Computed properties of Mg4ZnSe5 (R-3m)

This crystal was modelled from Cd4ZnSe5 (R-3m; itself made from CdSe by substitution) by replacing Cd by Mg.

Method
We optimised the atoms and lattice with plane-wave r2SCAN in VASP, keeping the symmetry. We then ran the hybrid HSE06 (VASP) on the result. For comparison we relaxed it with PBEsol (VASP) and the machine-learned potential SevenNet-l3i5.

Computing times, on virtual CPUs of a shared Intel Xeon server
Method | k-points | One run
r2SCAN (VASP) | 8×8×8 | 3.3 min on 4 CPUs
PBEsol (VASP) | 8×8×8 | 2.6 min on 1 CPU
HSE06 (VASP) | 4×4×4 | 6.9 min on 16 CPUs
SevenNet-l3i5 | n/a | under 1 s on 1 CPU
One run is the wall time to compute the 10-atom cell from scratch, at fixed geometry with those k-points, plus any analysis of its bands, orbitals and charges, which differs between methods.

Properties
Property | r2SCAN | HSE06 | PBEsol | SevenNet-l3i5
Band gap (eV) | 1.48 | 1.83 | 0.91 | n/a
Formation energy (eV/atom) | −1.265 | n/a | −1.083 | −1.046
Volume per atom (Å³) | 20.08 | n/a | 19.85 | 20.64
Bulk modulus (GPa) | n/a | n/a | n/a | 66
Harmonic-mean electron mass (m_e) | 0.304 | n/a | 0.275 | n/a
Harmonic-mean hole mass (m_e) | 0.62 | n/a | 0.58 | n/a

In r2SCAN the gap is indirect; the valence edge is mainly Se p; the conduction edge is mainly Zn s and Mg s.

Stability
At 0 K, SevenNet-l3i5 finds no imaginary vibration in a supercell of 40 atoms.

Structure
The crystal is trigonal, R-3m (No. 166, hexagonal axes), with a = 3.844 Å, c = 47.059 Å. Its sites are Zn 3a (0, 0, 0); Se 6c (0, 0, 0.3014), 6c (0, 0, 0.0995), 3b (0, 0, 1/2); Mg 6c (0, 0, 0.3993), 6c (0, 0, 0.2003). Mg has 6 Se at 2.72 to 2.74 Å; Zn has 6 Se at 2.68 Å.